Relaxed structures: Nb2AlN

Biaxial strain was applied to Nb2AlN in the (10-10) plane. Positive strain is tensile. The atoms and the rest of the lattice relaxed, so that the only stress is the imposed one.

Nb2AlN (P63/mmc), -2.4% biaxial strain in the (10-10) plane, relaxed in r2SCAN (our DFT code):
{"group": "Cmcm", "cell": {"a": 2.914, "b": 5.29, "c": 14.098}, "sites": [["Al", "4c", 0, 0.3473, 0.75], ["N", "4a", 0, 0, 0], ["Nb", "8f", 0, 0.3277, 0.095]]}

Nb2AlN (P63/mmc), -2.4% biaxial strain in the (10-10) plane, relaxed in PBEsol (VASP):
{"group": "Cmcm", "cell": {"a": 2.908, "b": 5.288, "c": 13.937}, "sites": [["Al", "4c", 0, 0.3481, 0.75], ["N", "4a", 0, 0, 0], ["Nb", "8f", 0, 0.3262, 0.0936]]}

Nb2AlN (P63/mmc), -2.4% biaxial strain in the (10-10) plane, relaxed in HSE06 (our DFT code):
{"group": "Cmcm", "cell": {"a": 2.905, "b": 5.273, "c": 13.981}, "sites": [["Al", "4c", 0, 0.3474, 0.75], ["N", "4a", 0, 0, 0], ["Nb", "8f", 0, 0.3266, 0.0946]]}

Nb2AlN (P63/mmc), -1.2% biaxial strain in the (10-10) plane, relaxed in r2SCAN (our DFT code):
{"group": "Cmcm", "cell": {"a": 2.95, "b": 5.226, "c": 14.272}, "sites": [["Al", "4c", 0, 0.3398, 0.75], ["N", "4a", 0, 0, 0], ["Nb", "8f", 0, 0.331, 0.0946]]}

Nb2AlN (P63/mmc), -1.2% biaxial strain in the (10-10) plane, relaxed in PBEsol (VASP):
{"group": "Cmcm", "cell": {"a": 2.944, "b": 5.215, "c": 14.108}, "sites": [["Al", "4c", 0, 0.3399, 0.75], ["N", "4a", 0, 0, 0], ["Nb", "8f", 0, 0.3307, 0.0936]]}

Nb2AlN (P63/mmc), -1.2% biaxial strain in the (10-10) plane, relaxed in HSE06 (our DFT code):
{"group": "Cmcm", "cell": {"a": 2.941, "b": 5.21, "c": 14.153}, "sites": [["Al", "4c", 0, 0.3402, 0.75], ["N", "4a", 0, 0, 0], ["Nb", "8f", 0, 0.3302, 0.0941]]}

Nb2AlN (P63/mmc), +1.2% biaxial strain in the (10-10) plane, relaxed in r2SCAN (our DFT code):
{"group": "Cmcm", "cell": {"a": 3.022, "b": 5.124, "c": 14.618}, "sites": [["Al", "4c", 0, 0.3274, 0.75], ["N", "4a", 0, 0, 0], ["Nb", "8f", 0, 0.3352, 0.0938]]}

Nb2AlN (P63/mmc), +1.2% biaxial strain in the (10-10) plane, relaxed in PBEsol (VASP):
{"group": "Cmcm", "cell": {"a": 3.015, "b": 5.11, "c": 14.451}, "sites": [["Al", "4c", 0, 0.3271, 0.75], ["N", "4a", 0, 0, 0], ["Nb", "8f", 0, 0.3357, 0.0928]]}

Nb2AlN (P63/mmc), +1.2% biaxial strain in the (10-10) plane, relaxed in HSE06 (our DFT code):
{"group": "Cmcm", "cell": {"a": 3.012, "b": 5.107, "c": 14.497}, "sites": [["Al", "4c", 0, 0.3271, 0.75], ["N", "4a", 0, 0, 0], ["Nb", "8f", 0, 0.3359, 0.0933]]}

Nb2AlN (P63/mmc), +2.4% biaxial strain in the (10-10) plane, relaxed in r2SCAN (our DFT code):
{"group": "Cmcm", "cell": {"a": 3.057, "b": 5.068, "c": 14.792}, "sites": [["Al", "4c", 0, 0.3211, 0.75], ["N", "4a", 0, 0, 0], ["Nb", "8f", 0, 0.3373, 0.0935]]}

Nb2AlN (P63/mmc), +2.4% biaxial strain in the (10-10) plane, relaxed in PBEsol (VASP):
{"group": "Cmcm", "cell": {"a": 3.051, "b": 5.063, "c": 14.622}, "sites": [["Al", "4c", 0, 0.3212, 0.75], ["N", "4a", 0, 0, 0], ["Nb", "8f", 0, 0.3382, 0.0924]]}

Nb2AlN (P63/mmc), +2.4% biaxial strain in the (10-10) plane, relaxed in HSE06 (our DFT code):
{"group": "Cmcm", "cell": {"a": 3.048, "b": 5.044, "c": 14.669}, "sites": [["Al", "4c", 0, 0.3204, 0.75], ["N", "4a", 0, 0, 0], ["Nb", "8f", 0, 0.3383, 0.0932]]}

Nb2AlN (P63/mmc), +2.4% biaxial strain in the (10-10) plane, other dimensions held, relaxed in r2SCAN (our DFT code):
{"group": "Cmcm", "cell": {"a": 3.057, "b": 5.172, "c": 14.792}, "sites": [["Al", "4c", 0, 0.3273, 0.75], ["N", "4a", 0, 0, 0], ["Nb", "8f", 0, 0.3352, 0.0929]]}

Nb2AlN (P63/mmc), +2.4% biaxial strain in the (10-10) plane, other dimensions held, relaxed in PBEsol (VASP):
{"group": "Cmcm", "cell": {"a": 3.051, "b": 5.161, "c": 14.622}, "sites": [["Al", "4c", 0, 0.3269, 0.75], ["N", "4a", 0, 0, 0], ["Nb", "8f", 0, 0.3362, 0.0918]]}

Nb2AlN (P63/mmc), +2.4% biaxial strain in the (10-10) plane, other dimensions held, relaxed in HSE06 (our DFT code):
{"group": "Cmcm", "cell": {"a": 3.048, "b": 5.155, "c": 14.669}, "sites": [["Al", "4c", 0, 0.327, 0.75], ["N", "4a", 0, 0, 0], ["Nb", "8f", 0, 0.3359, 0.0924]]}
